Mg3FeAlO6 (R3m)

The starting structure is that of Zn3InGaO6 (R3m), with In replaced by Fe, Zn replaced by Mg, and Ga replaced by Al.

VASP relaxed the atoms and the lattice in PBE+U, with PBE PAW potentials (O, Mg, Al, Fe_pv), a 520 eV cutoff, Gaussian smearing of 0.05 eV, U = 5.3 eV on Fe d and 7×4×2 k-points along the computed cell's own vectors. r2SCAN was run once at that geometry, with no U, from the same starting spins. The spins are collinear and spin–orbit coupling is left out, so no moment has an orbital part. An atom's moment is the part within a sphere round it, so the atoms' moments needn't add up to the cell's. In a test, such moments on V to Ni lay typically 0.2 to 0.4 μB from measured ordered moments. In a test, a search of spin orders like the one below ended with antiparallel spins for three in four known antiferromagnets, and with parallel ones for seven in eight ferromagnets.

Computing times, on virtual CPUs of a shared Intel Xeon server
Method | k-points | Work | Runs | Total CPU time
PBE+U (VASP) | 7×4×2 | 1 cell of 22 atoms, relaxed | 8 | 2.8 h
r2SCAN (VASP) | 7×4×2 | 1 cell of 22 atoms, fixed geometry | 1 | 35 min
A total includes any relaxation, mostly from another method's geometry, and further runs for band edges, spin states, other properties or references, whose cells and meshes can differ.

The PBE+U formation energy is against the pure elements, each relaxed by the same method but with no U on Fe. It includes the fitted corrections of Wang et al. (2021) that the Materials Project uses: −0.687 eV for each O and −2.256 eV for each Fe. In a test on known compounds, such values lay typically 0.05 eV per atom from measured enthalpies, and over 0.18 in one case of ten. It doesn't show whether the crystal is stable against other compounds.

Property | Method and value
Net spin moment of the 22-atom cell | PBE+U gives 0.00 μB, r2SCAN gives 0.00 μB
Formation energy | PBE+U gives −2.795 eV/atom
Volume | PBE+U gives 11.14 Å³ per atom

In PBE+U the state given has antiparallel spins that cancel, and a gap at the computed k-points. Its spins started with sizes of 5 μB on Fe. The cell was doubled to hold this order. The crystal was first relaxed from a start with parallel spins, and two other patterns of signs were then tried at that geometry. The lower lay 16 meV per atom of Fe below the first state, so it was relaxed in its turn and is the one given. The first had parallel spins, with a net moment of 10.00 μB for this cell. An order that wasn't tried may lie lower. The relaxation kept the symmetry of the atoms and their starting spins. Any distortions of under 0.02 Å were then averaged out.

The crystal is trigonal (R3m). Its 22-atom cell in POSCAR format:
Mg3FeAlO6
1.0
3.2303 0 0
0 -5.5951 0
0 1.865 -13.5659
O Mg Al Fe
12 6 2 2
Direct
0.5 0.4129 0.7388
0 0.0902 0.2705
0 0.1828 0.5483
0.5 0.3032 0.4095
0.5 0.1931 0.0794
0 0.3112 0.9335
0 0.9129 0.7388
0.5 0.5902 0.2705
0.5 0.6828 0.5483
0 0.8032 0.4095
0 0.6931 0.0794
0.5 0.8112 0.9335
0 0.2623 0.7869
0.5 0.2419 0.2256
0.5 0.3641 0.5924
0.5 0.7623 0.7869
0 0.7419 0.2256
0 0.8641 0.5924
0 0.1364 0.4092
0.5 0.6364 0.4092
0 0.002 0.0061
0.5 0.502 0.0061

Spin moments in μB, in the same order of atoms:
PBE+U: 0.00 0.00 0.00 0.00 0.08 −0.08 0.00 0.00 0.00 0.00 −0.08 0.08 0.00 0.00 0.00 0.00 0.00 0.00 0.00 0.00 4.31 −4.31
r2SCAN: 0.00 0.00 0.00 0.00 0.10 −0.10 0.00 0.00 0.00 0.00 −0.10 0.10 0.00 0.00 0.00 0.00 0.00 0.00 0.00 0.00 4.14 −4.14